AuLuSSe (R3m)

AuLuSSe was built from AuInSSe (R3m; itself made from PbS by substitution) by replacing In by Lu.

VASP relaxed the cell in PBE, with PBE PAW potentials (S, Se, Lu_3, Au), a 450 eV cutoff, Gaussian smearing of 0.1 eV. A copy was also relaxed with the machine-learned potential SevenNet-l3i5.

Computing times, on virtual CPUs of a shared server
Method | k-points | One run
PBE (VASP) | 12×12×12 | 6.1 min on 1 CPU
SevenNet-l3i5 | n/a | under 1 s on 1 CPU
One run is the wall time to compute the 4-atom cell from scratch, at fixed geometry with those k-points, plus any analysis of its bands, orbitals and charges, which differs between methods.

An atom moved by 0.9 Å as the cell relaxed, so its bonds may not be those that it was built with. A machine-learned potential finds that this structure, once disturbed, distorts and gains at least 208 meV per atom. The density of states is a broadened average over interpolated bands, and can be 20% or more from the value at the Fermi level itself. The formation energy's elemental references include the S8 molecule.

data_AuLuSSe
_symmetry_space_group_name_H-M 'R3m'
_symmetry_Int_Tables_number 160
_cell_length_a 4.151
_cell_length_b 4.151
_cell_length_c 19.692
_cell_angle_alpha 90
_cell_angle_beta 90
_cell_angle_gamma 120
loop_
_atom_site_label
_atom_site_fract_x
_atom_site_fract_y
_atom_site_fract_z
S1 0 0 0.7649
Se1 0 0 0.2732
Lu1 0 0 0.0105
Au1 0 0 0.4514

Formation energy (eV/atom): PBE gives −0.999, SevenNet-l3i5 gives −1.012
Volume per atom (Å³): PBE gives 24.48, SevenNet-l3i5 gives 26.36
Bulk modulus (GPa): SevenNet-l3i5 gives 27
Density of states at E_F (states/eV per atom): PBE gives 0.03

It has no band gap in PBE, and the states at the Fermi level are mainly Au d and S p.

At 0 K, SevenNet-l3i5 finds no imaginary vibration in a supercell of 16 atoms.